Relaxed structures: SrZrN2

One point defect at a time was put into SrZrN2: Sr vacancy; Zr vacancy. The perfect cell has 28 atoms. Its lattice was held, and the atoms relaxed.

SrZrN2 (R-3m), relaxed in LDA (Quantum ESPRESSO):
{"group": "R-3m", "cell": {"a": 3.322, "c": 17.484}, "sites": [["N", "6c", 0, 0, 0.2338], ["Sr", "3a", 0, 0, 0], ["Zr", "3b", 0, 0, 0.5]]}

A neutral Sr vacancy in SrZrN2 (R-3m), 28-atom cell, spin-polarized, relaxed in LDA (Quantum ESPRESSO):
{"group": "R-3", "cell": {"a": 8.789, "c": 17.484}, "sites": [["N", "6c", 0, 0, 0.2336], ["N", "18f", 0.0467, 0.8104, 0.4319], ["N", "18f", 0.0486, 0.8035, 0.8959], ["Sr", "18f", 0.0573, 0.8056, 0.6662], ["Zr", "3b", 0, 0, 0.5], ["Zr", "18f", 0.0468, 0.8118, 0.1655]]}

A neutral Zr vacancy in SrZrN2 (R-3m), 28-atom cell, spin-polarized, relaxed in LDA (Quantum ESPRESSO):
{"group": "R-3", "cell": {"a": 8.789, "c": 17.484}, "sites": [["N", "6c", 0, 0, 0.2324], ["N", "18f", 0.0401, 0.8034, 0.9014], ["N", "18f", 0.0572, 0.6094, 0.0941], ["Sr", "3a", 0, 0, 0], ["Sr", "18f", 0.0533, 0.8225, 0.6611], ["Zr", "18f", 0.0503, 0.8093, 0.1669]]}
